Relaxed structures: TiV2NbO8

In TiV2NbO8, every V atom was replaced by Cr or Ta. Each began in the structure of TiV2NbO8, and the atoms and the lattice relaxed within its symmetry.

TiV2NbO8 (C222), spin-polarized, unstable to distortion according to a learned potential, relaxed in PBEsol (VASP):
{"group": "C222", "cell": {"a": 5.372, "b": 9.511, "c": 5.373}, "sites": [["Nb", "2c", 0, 0.5, 0.5], ["O", "4g", 0, 0.2117, 0], ["O", "4h", 0, 0.2889, 0.5], ["O", "8l", 0.2485, 0.0424, 0.7525], ["Ti", "2a", 0, 0, 0], ["V", "4k", 0.25, 0.25, 0.7593]]}

TiV2NbO8 (C222), spin-polarized, unstable to distortion according to a learned potential, relaxed in SOGGA (VASP):
{"group": "C222", "cell": {"a": 5.371, "b": 9.45, "c": 5.372}, "sites": [["Nb", "2c", 0, 0.5, 0.5], ["O", "4g", 0, 0.2129, 0], ["O", "4h", 0, 0.2879, 0.5], ["O", "8l", 0.2485, 0.0417, 0.7525], ["Ti", "2a", 0, 0, 0], ["V", "4k", 0.25, 0.25, 0.7595]]}

TiCr2NbO8 (C222), spin-polarized, unstable to distortion according to a learned potential, relaxed in PBEsol (VASP):
{"group": "C222", "cell": {"a": 5.348, "b": 9.508, "c": 5.342}, "sites": [["Cr", "4k", 0.25, 0.25, 0.7605], ["Nb", "2c", 0, 0.5, 0.5], ["O", "4g", 0, 0.2104, 0], ["O", "4h", 0, 0.2893, 0.5], ["O", "8l", 0.2486, 0.0442, 0.7533], ["Ti", "2a", 0, 0, 0]]}

TiCr2NbO8 (C222), spin-polarized, unstable to distortion according to a learned potential, relaxed in SOGGA (VASP):
{"group": "C222", "cell": {"a": 5.342, "b": 9.478, "c": 5.337}, "sites": [["Cr", "4k", 0.25, 0.25, 0.7604], ["Nb", "2c", 0, 0.5, 0.5], ["O", "4g", 0, 0.2107, 0], ["O", "4h", 0, 0.2889, 0.5], ["O", "8l", 0.2486, 0.044, 0.7533], ["Ti", "2a", 0, 0, 0]]}

TiTa2NbO8 (C222), unstable to distortion according to a learned potential, relaxed in PBEsol (VASP):
{"group": "C222", "cell": {"a": 5.626, "b": 8.785, "c": 5.63}, "sites": [["Nb", "2c", 0, 0.5, 0.5], ["O", "4g", 0, 0.236, 0], ["O", "4h", 0, 0.2561, 0.5], ["O", "8l", 0.2478, 0.0129, 0.7546], ["Ta", "4k", 0.25, 0.25, 0.7507], ["Ti", "2a", 0, 0, 0]]}

TiTa2NbO8 (C222), unstable to distortion according to a learned potential, relaxed in SOGGA (VASP):
{"group": "C222", "cell": {"a": 5.619, "b": 8.737, "c": 5.623}, "sites": [["Nb", "2c", 0, 0.5, 0.5], ["O", "4g", 0, 0.2368, 0], ["O", "4h", 0, 0.2552, 0.5], ["O", "8l", 0.2479, 0.0118, 0.7546], ["Ta", "4k", 0.25, 0.25, 0.7507], ["Ti", "2a", 0, 0, 0]]}

TiCr2NbO8 (C222), held on the lattice of TiV2NbO8, spin-polarized, relaxed in r2SCAN (VASP):
{"group": "C222", "cell": {"a": 5.367, "b": 9.692, "c": 5.381}, "sites": [["Cr", "4k", 0.25, 0.25, 0.7606], ["Nb", "2c", 0, 0.5, 0.5], ["O", "4g", 0, 0.2088, 0], ["O", "4h", 0, 0.2918, 0.5], ["O", "8l", 0.2489, 0.0449, 0.7533], ["Ti", "2a", 0, 0, 0]]}

TiCr2NbO8 (C222), held on the lattice of TiV2NbO8, spin-polarized, relaxed in PBEsol (VASP):
{"group": "C222", "cell": {"a": 5.372, "b": 9.511, "c": 5.373}, "sites": [["Cr", "4k", 0.25, 0.25, 0.7607], ["Nb", "2c", 0, 0.5, 0.5], ["O", "4g", 0, 0.2102, 0], ["O", "4h", 0, 0.2895, 0.5], ["O", "8l", 0.2488, 0.044, 0.7532], ["Ti", "2a", 0, 0, 0]]}

TiCr2NbO8 (C222), held on the lattice of TiV2NbO8, spin-polarized, relaxed in SOGGA (VASP):
{"group": "C222", "cell": {"a": 5.371, "b": 9.452, "c": 5.372}, "sites": [["Cr", "4k", 0.25, 0.25, 0.7607], ["Nb", "2c", 0, 0.5, 0.5], ["O", "4g", 0, 0.2109, 0], ["O", "4h", 0, 0.2886, 0.5], ["O", "8l", 0.2488, 0.0433, 0.7532], ["Ti", "2a", 0, 0, 0]]}
